Relaxed structures: Eu2O2S

One point defect at a time was put into Eu2O2S: S vacancy; Cu interstitial. The perfect cell has 30 atoms. Its lattice was held, and the atoms relaxed.

Eu2O2S (P-3m1), spin-polarized, relaxed in r2SCAN:
{"group": "P-3m1", "cell": {"a": 3.885, "c": 6.727}, "sites": [["Eu", "2d", "1/3", "2/3", 0.2818], ["O", "2d", "1/3", "2/3", 0.6292], ["S", "1a", 0, 0, 0]]}

A neutral S vacancy in Eu2O2S (P-3m1), 30-atom cell, spin-polarized, relaxed in PBEsol:
{"group": "P-31m", "cell": {"a": 6.651, "c": 13.276}, "sites": [["Eu", "6k", 0, 0.3301, 0.3619], ["Eu", "6k", 0, 0.3493, 0.8543], ["O", "6k", 0, 0.3173, 0.1812], ["O", "6k", 0, 0.3412, 0.6841], ["S", "1b", 0, 0, 0.5], ["S", "2c", "1/3", "2/3", 0], ["S", "2d", "1/3", "2/3", 0.5]]}

A neutral S vacancy in Eu2O2S (P-3m1), 30-atom cell, spin-polarized, relaxed in r2SCAN:
{"group": "P-31m", "cell": {"a": 6.73, "c": 13.454}, "sites": [["Eu", "6k", 0, 0.3301, 0.6381], ["Eu", "6k", 0, 0.3488, 0.1466], ["O", "6k", 0, 0.3165, 0.8178], ["O", "6k", 0, 0.3424, 0.3154], ["S", "1b", 0, 0, 0.5], ["S", "2c", "1/3", "2/3", 0], ["S", "2d", "1/3", "2/3", 0.5]]}

A neutral Cu interstitial in Eu2O2S (P-3m1), 30-atom cell, spin-polarized, relaxed in PBEsol:
{"group": "P31m", "cell": {"a": 6.651, "c": 13.276}, "sites": [["Cu", "1a", 0, 0, 0.9613], ["Eu", "1a", 0, 0, 0.1584], ["Eu", "1a", 0, 0, 0.6335], ["Eu", "2b", "1/3", "2/3", 0.1414], ["Eu", "2b", "1/3", "2/3", 0.6297], ["Eu", "3c", 0, 0.6497, 0.8468], ["Eu", "3c", 0, 0.6615, 0.3616], ["O", "1a", 0, 0, 0.3227], ["O", "1a", 0, 0, 0.812], ["O", "2b", "1/3", "2/3", 0.3157], ["O", "2b", "1/3", "2/3", 0.8047], ["O", "3c", 0, 0.6644, 0.1859], ["O", "3c", 0, 0.6665, 0.6762], ["S", "3c", 0, 0.3295, 0.9959], ["S", "3c", 0, 0.3316, 0.4966]]}

A neutral Cu interstitial in Eu2O2S (P-3m1), 30-atom cell, spin-polarized, relaxed in r2SCAN:
{"group": "P31m", "cell": {"a": 6.73, "c": 13.454}, "sites": [["Cu", "1a", 0, 0, 0.0381], ["Eu", "1a", 0, 0, 0.3659], ["Eu", "1a", 0, 0, 0.842], ["Eu", "2b", "1/3", "2/3", 0.3698], ["Eu", "2b", "1/3", "2/3", 0.8578], ["Eu", "3c", 0, 0.6502, 0.1537], ["Eu", "3c", 0, 0.6615, 0.6391], ["O", "1a", 0, 0, 0.1873], ["O", "1a", 0, 0, 0.6792], ["O", "2b", "1/3", "2/3", 0.1959], ["O", "2b", "1/3", "2/3", 0.6852], ["O", "3c", 0, 0.6639, 0.8136], ["O", "3c", 0, 0.6668, 0.3227], ["S", "3c", 0, 0.3288, 0.0044], ["S", "3c", 0, 0.3318, 0.5033]]}
